Computed properties of BaTeCl (C2/m)

BaTeCl was derived from BaSF (C2/m) by replacing F by Cl, then replacing S by Te.

How was it computed?
r2SCAN: meta-GGA DFT (VASP), gave the structure
HSE06: hybrid DFT (VASP), relaxed for itself
PBEsol: plane-wave DFT (VASP), relaxed for itself
SevenNet-l3i5: machine-learned potential, relaxed for itself

Computing times, on virtual CPUs of a shared Intel Xeon server
Method | k-points | One run
r2SCAN (VASP) | 6×6×3 | not given
r2SCAN (GPAW) | 6×6×3 | 3.4 min on 2 CPUs
PBEsol (VASP) | 6×6×3 | not given
r2SCAN+rVV10 (VASP) | 6×6×3 | not given
M11-L (VASP) | 6×6×3 | not given
HSE06 (VASP) | 3×3×2 | not given
sX-LDA (VASP) | 3×3×2 | not given
SevenNet-l3i5 | n/a | under 1 s on 1 CPU
One run is the wall time to compute the 6-atom cell from scratch, at fixed geometry with those k-points, plus any analysis of its bands, orbitals and charges, which differs between methods. Semilocal runs correct the energies, forces and stresses of HSE06 (VASP) for a coarse k-mesh, and a single run's time leaves them out.

Spin-orbit coupling is left out of the properties listed below, though the crystal holds Te. The HSE06 k-mesh is coarse, which can put its gap about 0.05 eV off.

Where are the atoms?
The crystal is monoclinic (C2/m). Its primitive cell in POSCAR format:
BaTeCl
1.0
3.5131 -3.5337 0.0359
3.5131 3.5337 0.0359
-1.9532 0 8.395
Cl Te Ba
2 2 2
Direct
0.7609 0.2391 0
0.2391 0.7609 0
0.3477 0.3477 0.3676
0.6523 0.6523 0.6324
0.2093 0.2093 0.7746
0.7907 0.7907 0.2254

What does the calculation predict?
Property | r2SCAN | HSE06 | PBEsol | SevenNet-l3i5
Band gap (eV) | 1.82 | 2.43 | 1.47 | n/a
Formation energy (eV/atom) | −2.145 | −2.024 | −1.872 | −1.886
Volume per atom (Å³) | 34.82 | 34.86 | 32.83 | 36.99
Bulk modulus (GPa) | n/a | n/a | n/a | 18
Harmonic-mean electron mass (m_e) | 1.337 | 1.185 | n/a | n/a
Harmonic-mean hole mass (m_e) | 1.15 | 1.12 | 0.92 | n/a

In r2SCAN the gap is indirect; the valence edge is mainly Te p; the conduction edge is mainly Te p. M11-L in the program VASP disagrees on the harmonic-mean hole mass, giving 1.52 m_e.

What is known of its stability?
At 0 K, SevenNet-l3i5 finds no imaginary vibration in a supercell of 48 atoms.